Relaxed structures: VO2

In VO2, the spins of the V atoms were started parallel, alternating in sign from one plane of V to the next, or absent. The atoms, the lattice and the sizes of the moments relaxed in each state.

VO2 (Imma), spins ferromagnetic, unstable to distortion according to a learned potential, relaxed in PBEsol (VASP):
{"group": "Imma", "cell": {"a": 3.797, "b": 5.869, "c": 8.389}, "sites": [["O", "4b", 0, 0, 0.5], ["O", "4e", 0, 0.25, 0.837], ["V", "4e", 0, 0.25, 0.615]]}

VO2 (Imma), spins alternating (001) planes, relaxed in PBEsol (VASP):
{"group": "Imma", "cell": {"a": 3.83, "b": 5.853, "c": 8.042}, "sites": [["O", "4b", 0, 0, 0.5], ["O", "4e", 0, 0.25, 0.8511], ["V", "4e", 0, 0.25, 0.6203]]}

VO2 (Imma), spins alternating (010) planes, relaxed in PBEsol (VASP):
{"group": "Imma", "cell": {"a": 3.764, "b": 5.859, "c": 8.421}, "sites": [["O", "4a", 0, 0, 0], ["O", "4e", 0, 0.25, 0.6629], ["V", "4e", 0, 0.25, 0.8852]]}

VO2 (Imma), spins alternating (100) planes, relaxed in PBEsol (VASP):
{"group": "Imma", "cell": {"a": 3.802, "b": 5.844, "c": 8.413}, "sites": [["O", "4a", 0, 0, 0], ["O", "4e", 0, 0.25, 0.6631], ["V", "4e", 0, 0.25, 0.8846]]}

VO2 (Imma), no spin, relaxed in PBEsol (VASP):
{"group": "Imma", "cell": {"a": 3.83, "b": 5.857, "c": 8.026}, "sites": [["O", "4b", 0, 0, 0.5], ["O", "4e", 0, 0.25, 0.8517], ["V", "4e", 0, 0.25, 0.6204]]}
